Relaxed structures: InGaP2

Films of InGaP2 with (100) faces were cut to different thicknesses. Each has the bulk's composition, and bare surfaces. Indices refer to the conventional cell of the ordered crystal (Pmn21). The in-plane lattice was held at the bulk's, and all atoms relaxed.

InGaP2 (Pmn21), relaxed in PBE (VASP):
{"group": "Pmn2_1", "cell": {"a": 4.035, "b": 7.035, "c": 6.628}, "sites": [["Ga", "2a", 0, 0.9216, 0.498], ["In", "2a", 0, 0.5892, 0.9974], ["P", "2a", 0, 0.6015, 0.6123], ["P", "2a", 0, 0.9327, 0.1323]]}

The (100) surface of InGaP2 (Pmn21), 4.0 Å film, relaxed in PBE (VASP):
8
Lattice="6.6275 0.0001 0 -0.0001 7.0355 0 0 0 15.0167" pbc="T T F"
P 4.141 2.184 6.214
P 1.032 7.009 6.412
Ga 3.217 0.273 7.17
In 6.455 2.045 7.189
In 3.142 3.818 7.828
Ga 6.531 5.59 7.847
P 4.346 5.89 8.604
P 0.827 3.679 8.803

The (100) surface of InGaP2 (Pmn21), 6.1 Å film, relaxed in PBE (VASP):
12
Lattice="6.6275 0.0001 0 -0.0001 7.0355 0 0 0 17.0335" pbc="T T F"
P 4.025 2.367 6.219
P 0.967 6.784 6.394
In 6.45 1.971 6.764
Ga 3.16 0.326 6.928
In 3.415 3.478 8.517
P 0.811 3.608 8.517
Ga 0.169 5.95 8.517
P 4.309 5.963 8.517
Ga 3.16 0.326 10.105
In 6.45 1.971 10.27
P 0.967 6.784 10.64
P 4.025 2.367 10.814

The (100) surface of InGaP2 (Pmn21), 8.1 Å film, relaxed in PBE (VASP):
16
Lattice="6.6275 0.0001 0 -0.0001 7.0355 0 0 0 19.0502" pbc="T T F"
P 4.02 2.33 6.167
P 0.956 6.843 6.451
In 6.405 1.99 6.882
Ga 3.14 0.357 7.028
In 3.367 3.534 8.348
P 0.793 3.628 8.547
Ga 0.1 5.926 8.475
P 4.281 5.966 8.532
P 4.106 2.235 10.503
P 0.968 6.933 10.518
Ga 3.414 6.972 10.576
In 0.054 2.329 10.702
Ga 6.454 5.507 12.022
In 3.091 3.873 12.168
P 4.27 6.055 12.599
P 0.706 3.533 12.883
